Relaxed structures: CdSe

Biaxial strain was applied to CdSe in the (0001) plane. Positive strain is tensile. The atoms and the rest of the lattice relaxed, so that the only stress is the imposed one.

CdSe (P63mc), -2.4% biaxial strain in the (0001) plane, relaxed in PBE (VASP):
{"group": "P6_3mc", "cell": {"a": 4.282, "c": 7.307}, "sites": [["Cd", "2b", "1/3", "2/3", 0.0047], ["Se", "2b", "1/3", "2/3", 0.3712]]}

CdSe (P63mc), -2.4% biaxial strain in the (0001) plane, relaxed in PBE+D3(BJ) (GPAW):
{"group": "P6_3mc", "cell": {"a": 4.21, "c": 7.209}, "sites": [["Cd", "2b", "1/3", "2/3", 0.0056], ["Se", "2b", "1/3", "2/3", 0.3702]]}

CdSe (P63mc), -2.4% biaxial strain in the (0001) plane, relaxed in r2SCAN (VASP):
{"group": "P6_3mc", "cell": {"a": 4.239, "c": 7.239}, "sites": [["Cd", "2b", "1/3", "2/3", 0.0051], ["Se", "2b", "1/3", "2/3", 0.3708]]}

CdSe (P63mc), -1.2% biaxial strain in the (0001) plane, relaxed in PBE (VASP):
{"group": "P6_3mc", "cell": {"a": 4.335, "c": 7.234}, "sites": [["Cd", "2b", "1/3", "2/3", 0.0024], ["Se", "2b", "1/3", "2/3", 0.3735]]}

CdSe (P63mc), -1.2% biaxial strain in the (0001) plane, relaxed in PBE+D3(BJ) (GPAW):
{"group": "P6_3mc", "cell": {"a": 4.262, "c": 7.131}, "sites": [["Cd", "2b", "1/3", "2/3", 0.003], ["Se", "2b", "1/3", "2/3", 0.3729]]}

CdSe (P63mc), -1.2% biaxial strain in the (0001) plane, relaxed in r2SCAN (VASP):
{"group": "P6_3mc", "cell": {"a": 4.291, "c": 7.162}, "sites": [["Cd", "2b", "1/3", "2/3", 0.0025], ["Se", "2b", "1/3", "2/3", 0.3733]]}

CdSe (P63mc), +1.2% biaxial strain in the (0001) plane, relaxed in PBE (VASP):
{"group": "P6_3mc", "cell": {"a": 4.44, "c": 7.089}, "sites": [["Cd", "2b", "1/3", "2/3", 0.9978], ["Se", "2b", "1/3", "2/3", 0.378]]}

CdSe (P63mc), +1.2% biaxial strain in the (0001) plane, relaxed in PBE+D3(BJ) (GPAW):
{"group": "P6_3mc", "cell": {"a": 4.365, "c": 6.974}, "sites": [["Cd", "2b", "1/3", "2/3", 0.9977], ["Se", "2b", "1/3", "2/3", 0.3781]]}

CdSe (P63mc), +1.2% biaxial strain in the (0001) plane, relaxed in r2SCAN (VASP):
{"group": "P6_3mc", "cell": {"a": 4.396, "c": 7.006}, "sites": [["Cd", "2b", "1/3", "2/3", 0.9975], ["Se", "2b", "1/3", "2/3", 0.3784]]}

CdSe (P63mc), +2.4% biaxial strain in the (0001) plane, relaxed in PBE (VASP):
{"group": "P6_3mc", "cell": {"a": 4.493, "c": 7.018}, "sites": [["Cd", "2b", "1/3", "2/3", 0.9957], ["Se", "2b", "1/3", "2/3", 0.3802]]}

CdSe (P63mc), +2.4% biaxial strain in the (0001) plane, relaxed in PBE+D3(BJ) (GPAW):
{"group": "P6_3mc", "cell": {"a": 4.417, "c": 6.896}, "sites": [["Cd", "2b", "1/3", "2/3", 0.9951], ["Se", "2b", "1/3", "2/3", 0.3807]]}

CdSe (P63mc), +2.4% biaxial strain in the (0001) plane, relaxed in r2SCAN (VASP):
{"group": "P6_3mc", "cell": {"a": 4.448, "c": 6.928}, "sites": [["Cd", "2b", "1/3", "2/3", 0.995], ["Se", "2b", "1/3", "2/3", 0.3809]]}

CdSe (P63mc), +2.4% biaxial strain in the (0001) plane, other dimensions held, relaxed in PBE (VASP):
{"group": "P6_3mc", "cell": {"a": 4.493, "c": 7.16}, "sites": [["Cd", "2b", "1/3", "2/3", 0.9978], ["Se", "2b", "1/3", "2/3", 0.378]]}

CdSe (P63mc), +2.4% biaxial strain in the (0001) plane, other dimensions held, relaxed in PBE+D3(BJ) (GPAW):
{"group": "P6_3mc", "cell": {"a": 4.417, "c": 7.052}, "sites": [["Cd", "2b", "1/3", "2/3", 0.9978], ["Se", "2b", "1/3", "2/3", 0.3781]]}

CdSe (P63mc), +2.4% biaxial strain in the (0001) plane, other dimensions held, relaxed in r2SCAN (VASP):
{"group": "P6_3mc", "cell": {"a": 4.448, "c": 7.084}, "sites": [["Cd", "2b", "1/3", "2/3", 0.9976], ["Se", "2b", "1/3", "2/3", 0.3783]]}
